Ir3PtAg4 (P-6m2)

Ir3PtAg4 was modelled from CoAg (P-6m2; itself made from Pd by substitution) by replacing Co by Ir, then replacing 25% of the Ir by Pt in an ordered pattern.

PBE: plane-wave DFT (VASP), gave the structure
PET-OMat-S: machine-learned potential, relaxed for itself

Computing times, on virtual CPUs of a shared server
Method | k-points | One run
PBE (VASP) | 7×7×7 | 3.8 min on 1 CPU
PET-OMat-S | n/a | under 1 s on 1 CPU
One run is the wall time to compute the 8-atom cell from scratch, at fixed geometry with those k-points, plus any analysis of its bands, orbitals and charges, which differs between methods.

The density of states is a broadened average over interpolated bands, and can be 20% or more from the value at the Fermi level itself. Bulk Ir3PtAg4 was computed with parallel spins. At its relaxed geometry under PBE, the lower of two antiparallel starts ends within 15 meV per magnetic atom, so the true order is left open.

data_Ir3PtAg4
_symmetry_space_group_name_H-M 'P-6m2'
_symmetry_Int_Tables_number 187
_cell_length_a 5.524
_cell_length_b 5.524
_cell_length_c 4.862
_cell_angle_alpha 90
_cell_angle_beta 90
_cell_angle_gamma 120
loop_
_atom_site_label
_atom_site_fract_x
_atom_site_fract_y
_atom_site_fract_z
Pt1 0.6667 0.3333 0
Ir1 0.1662 0.3324 0
Ag1 0.0016 0.5008 0.5
Ag2 0 0 0.5

At 0 K, PET-OMat-S finds no imaginary vibration in a supercell of 64 atoms. In PBE it is unstable against its elements.

Property | PBE | PET-OMat-S
Formation energy (eV/atom) | 0.277 | 0.272
Spin moment per atom (μB) | 0.13 | n/a
Volume per atom (Å³) | 16.06 | 16.04
Bulk modulus (GPa) | n/a | 183
Density of states within 0.4 eV of E_F (states/eV per atom) | 0.88 | n/a

It has no band gap in PBE, and the states at the Fermi level are mainly Ir d.